Relaxed structures from a DFT study of Cr on Ti's site in Pb2ZrTiO6 (R3m)

They can include metastable forms and reference structures, such as a clean host or a free molecule. Learned potentials proposed many of the starting structures, and made any amorphous part.

A periodic cell (CrO36Pb12Ti5Zr6, charge +1, net moment 1 μB), relaxed in HSE06:
60
Lattice="5.7339 -6.621 -4.7477 -2.867 8.2762 -4.7477 5.7339 6.621 4.7477" pbc="T T T"
O 4.117 2.498 -7.574
Pb 2.783 4.842 -7.204
Cr 2.832 1.647 -6.274
O 4.021 0.982 -5.429
O 2.693 3.276 -5.363
O 5.693 -1.618 -5.317
O 1.422 5.824 -5.334
O 4.328 5.764 -5.291
O 7.171 5.777 -5.308
Pb 0.078 3.28 -4.783
Pb 5.878 3.313 -4.765
Pb 2.95 -1.716 -4.726
Pb 2.798 8.265 -4.744
Zr 2.923 4.921 -3.902
Zr 5.895 -0.065 -3.826
Zr 8.643 5.023 -3.842
O 4.218 -0.779 -2.928
O 5.67 1.739 -2.905
O 7.072 4.094 -2.895
O 1.279 4.181 -2.885
O 2.74 6.675 -2.88
O 1.49 9.047 -2.883
O 7.244 9.098 -2.866
O 7.305 -0.898 -2.816
O 4.352 4.075 -2.85
O 8.446 6.781 -2.825
O 4.197 9.018 -2.84
Pb 8.78 1.804 -2.45
Pb 0.299 6.527 -2.514
Pb 3.068 1.553 -2.44
Pb 5.801 6.603 -2.442
Ti 2.848 -1.668 -1.478
Ti 8.588 -1.65 -1.451
Ti 0.06 3.324 -1.479
Ti 5.76 3.3 -1.495
Ti 2.901 8.307 -1.462
O 2.896 0.011 -0.573
O 4.322 2.488 -0.557
O 7.173 2.49 -0.569
O 5.722 4.968 -0.586
O 1.357 7.486 -0.585
O 7.12 7.574 -0.635
O 8.667 -0.039 -0.516
O 1.422 2.534 -0.538
O 10.061 2.48 -0.546
O 4.242 7.445 -0.541
O 2.801 9.922 -0.533
O 4.317 12.441 -0.532
Pb 11.387 0.045 -0.026
Pb 3.039 4.888 -0.024
Zr 2.814 1.627 0.907
Zr 8.551 1.633 0.878
Zr 5.775 6.624 0.891
O 2.954 3.392 1.871
O 8.665 3.415 1.861
O 4.295 5.714 1.882
O 7.27 5.741 1.865
O 5.711 8.384 1.883
O 4.297 10.667 1.921
Pb 5.61 3.357 2.319

A periodic cell (CrO36Pb12Ti5Zr6, charge +1, net moment 1 μB), relaxed in DD-RSH-CAM:
60
Lattice="5.7339 -6.621 -4.7477 -2.867 8.2762 -4.7477 5.7339 6.621 4.7477" pbc="T T T"
O 4.09 2.506 -7.583
Pb 2.814 4.863 -7.167
Cr 2.844 1.662 -6.287
O 4.008 0.994 -5.434
O 2.692 3.277 -5.39
O 5.714 -1.627 -5.317
O 1.409 5.814 -5.338
O 4.326 5.751 -5.303
O 7.168 5.794 -5.313
Pb 0.098 3.283 -4.767
Pb 2.932 -1.704 -4.703
Pb 5.902 3.306 -4.744
Pb 2.792 8.283 -4.721
Zr 2.943 4.931 -3.891
Zr 5.903 -0.08 -3.81
Zr 8.659 5.019 -3.833
O 4.22 -0.798 -2.922
O 5.702 1.727 -2.91
O 4.361 4.047 -2.86
O 7.074 4.102 -2.901
O 1.299 4.178 -2.888
O 2.741 6.669 -2.882
O 1.466 9.021 -2.884
O 4.169 9.033 -2.853
O 7.2 9.074 -2.899
O 7.309 -0.913 -2.821
O 8.467 6.785 -2.839
Pb 0.323 6.501 -2.493
Pb 3.045 1.587 -2.409
Pb 8.738 1.774 -2.412
Pb 5.835 6.645 -2.413
Ti 2.859 -1.658 -1.479
Ti 8.593 -1.658 -1.452
Ti 0.049 3.316 -1.481
Ti 5.758 3.315 -1.5
Ti 2.899 8.308 -1.458
O 2.888 0.001 -0.579
O 1.42 2.521 -0.552
O 4.324 2.476 -0.57
O 7.173 2.505 -0.59
O 10.056 2.486 -0.566
O 5.721 4.961 -0.587
O 1.38 7.461 -0.578
O 4.252 7.463 -0.553
O 7.12 7.561 -0.646
O 4.307 12.43 -0.557
O 8.636 -0.03 -0.547
O 2.783 9.918 -0.542
Pb 11.375 0.049 -0.005
Pb 3.038 4.88 0.001
Zr 2.815 1.628 0.914
Zr 8.536 1.643 0.877
Zr 5.77 6.635 0.895
O 8.636 3.421 1.846
O 2.931 3.387 1.87
O 4.283 5.715 1.873
O 7.256 5.732 1.86
O 5.728 8.389 1.878
O 4.321 10.681 1.912
Pb 5.667 3.39 2.356
